Relaxed structures: Ta5VSn2

In Ta5VSn2, one Sn atom in 8 was replaced by In or Sb. All runs used one cell of 32 atoms, in which the atoms and the lattice relaxed.

Ta5VSn2 (P-4m2), relaxed in r2SCAN:
{"group": "P-4m2", "cell": {"a": 5.263, "c": 5.205}, "sites": [["Sn", "2g", 0, 0.5, 0.7417], ["Ta", "1a", 0, 0, 0], ["Ta", "4k", 0.2509, 0.5, 0.245], ["V", "1d", 0, 0, 0.5]]}

Ta5VSn2 (P-4m2), relaxed in PBEsol:
{"group": "P-4m2", "cell": {"a": 5.231, "c": 5.17}, "sites": [["Sn", "2g", 0, 0.5, 0.7408], ["Ta", "1a", 0, 0, 0], ["Ta", "4k", 0.2509, 0.5, 0.2444], ["V", "1d", 0, 0, 0.5]]}

In substituting for Sn in Ta5VSn2 (P-4m2), 1 in 8, relaxed in r2SCAN:
{"group": "Imm2", "cell": {"a": 10.53, "b": 10.532, "c": 10.41}, "sites": [["In", "2b", 0, 0.5, 0.3705], ["Sn", "2a", 0, 0, 0.371], ["Sn", "2a", 0, 0, 0.8709], ["Sn", "2b", 0, 0.5, 0.8708], ["Sn", "8e", 0.2499, 0.25, 0.6292], ["Ta", "4c", 0.1252, 0.5, 0.6234], ["Ta", "4c", 0.1253, 0.5, 0.1213], ["Ta", "4c", 0.1258, 0, 0.1221], ["Ta", "4c", 0.1259, 0, 0.6229], ["Ta", "4d", 0, 0.2494, 0.4996], ["Ta", "4d", 0, 0.2506, 0.0003], ["Ta", "8e", 0.2488, 0.1242, 0.8778], ["Ta", "8e", 0.2493, 0.1248, 0.3776], ["V", "4d", 0, 0.2473, 0.2502], ["V", "4d", 0, 0.2506, 0.7495]]}

In substituting for Sn in Ta5VSn2 (P-4m2), 1 in 8, relaxed in PBEsol:
{"group": "Imm2", "cell": {"a": 10.463, "b": 10.467, "c": 10.343}, "sites": [["In", "2b", 0, 0.5, 0.37], ["Sn", "2a", 0, 0, 0.3705], ["Sn", "2a", 0, 0, 0.8704], ["Sn", "2b", 0, 0.5, 0.8704], ["Sn", "8e", 0.2499, 0.25, 0.6297], ["Ta", "4c", 0.1251, 0.5, 0.6229], ["Ta", "4c", 0.1253, 0.5, 0.1213], ["Ta", "4c", 0.1257, 0, 0.1218], ["Ta", "4c", 0.1258, 0, 0.6226], ["Ta", "4d", 0, 0.2496, 0.4996], ["Ta", "4d", 0, 0.2505, 0.0003], ["Ta", "8e", 0.2491, 0.1244, 0.878], ["Ta", "8e", 0.2494, 0.1249, 0.3778], ["V", "4d", 0, 0.2476, 0.25], ["V", "4d", 0, 0.2507, 0.7496]]}

Sb substituting for Sn in Ta5VSn2 (P-4m2), 1 in 8, relaxed in r2SCAN:
{"group": "Imm2", "cell": {"a": 10.52, "b": 10.522, "c": 10.407}, "sites": [["Sb", "2b", 0, 0.5, 0.3791], ["Sn", "2a", 0, 0, 0.3793], ["Sn", "2a", 0, 0, 0.8793], ["Sn", "2b", 0, 0.5, 0.8792], ["Sn", "8e", 0.25, 0.2501, 0.6208], ["Ta", "4c", 0.2493, 0.5, 0.2498], ["Ta", "4c", 0.2497, 0, 0.2503], ["Ta", "4d", 0, 0.1251, 0.6278], ["Ta", "4d", 0, 0.1252, 0.1274], ["Ta", "4d", 0, 0.3744, 0.1282], ["Ta", "4d", 0, 0.3745, 0.6267], ["Ta", "8e", 0.1243, 0.2504, 0.8724], ["Ta", "8e", 0.1247, 0.2509, 0.3725], ["V", "4c", 0.2482, 0.5, 0.5], ["V", "4c", 0.2497, 0, 0.4997]]}

Sb substituting for Sn in Ta5VSn2 (P-4m2), 1 in 8, relaxed in PBEsol:
{"group": "Imm2", "cell": {"a": 10.457, "b": 10.461, "c": 10.334}, "sites": [["Sb", "2b", 0, 0.5, 0.3795], ["Sn", "2a", 0, 0, 0.3797], ["Sn", "2a", 0, 0, 0.8797], ["Sn", "2b", 0, 0.5, 0.8796], ["Sn", "8e", 0.25, 0.2499, 0.1204], ["Ta", "4c", 0.2494, 0.5, 0.2499], ["Ta", "4c", 0.2497, 0, 0.2504], ["Ta", "4d", 0, 0.1251, 0.6281], ["Ta", "4d", 0, 0.1251, 0.1277], ["Ta", "4d", 0, 0.3745, 0.1284], ["Ta", "4d", 0, 0.3746, 0.627], ["Ta", "8e", 0.1242, 0.2504, 0.8722], ["Ta", "8e", 0.1246, 0.2507, 0.3724], ["V", "4c", 0.2481, 0.5, 0.4999], ["V", "4c", 0.2496, 0, 0.4996]]}
